Relaxed structures: CdMnSn

In CdMnSn, every Mn atom was replaced by Mg, Cr or Fe. Each began in the structure of CdMnSn, and the atoms and the lattice relaxed within its symmetry.

CdMgSn (P4/nmm), relaxed in rVV10:
{"group": "P4/nmm", "origin": 2, "cell": {"a": 4.568, "c": 7.218}, "sites": [["Cd", "2c", 0.25, 0.25, 0.7005], ["Mg", "2a", 0.25, 0.75, 0], ["Sn", "2c", 0.25, 0.25, 0.2907]]}

CdCrSn (P4/nmm), spin-polarized, relaxed in rVV10:
{"group": "P4/nmm", "origin": 2, "cell": {"a": 4.386, "c": 6.701}, "sites": [["Cd", "2c", 0.25, 0.25, 0.708], ["Cr", "2a", 0.25, 0.75, 0], ["Sn", "2c", 0.25, 0.25, 0.2729]]}

CdFeSn (P4/nmm), spin-polarized, unstable to distortion according to a learned potential, relaxed in rVV10:
{"group": "P4/nmm", "origin": 2, "cell": {"a": 4.415, "c": 6.302}, "sites": [["Cd", "2c", 0.25, 0.25, 0.7146], ["Fe", "2a", 0.25, 0.75, 0], ["Sn", "2c", 0.25, 0.25, 0.2513]]}

CdMgSn (P4/nmm), held on the lattice of CdMnSn, relaxed in r2SCAN+rVV10:
{"group": "P4/nmm", "origin": 2, "cell": {"a": 4.338, "c": 6.739}, "sites": [["Cd", "2c", 0.25, 0.25, 0.6987], ["Mg", "2a", 0.25, 0.75, 0], ["Sn", "2c", 0.25, 0.25, 0.2902]]}

CdMgSn (P4/nmm), held on the lattice of CdMnSn, relaxed in rVV10:
{"group": "P4/nmm", "origin": 2, "cell": {"a": 4.407, "c": 6.601}, "sites": [["Cd", "2c", 0.25, 0.25, 0.7116], ["Mg", "2a", 0.25, 0.75, 0], ["Sn", "2c", 0.25, 0.25, 0.2947]]}
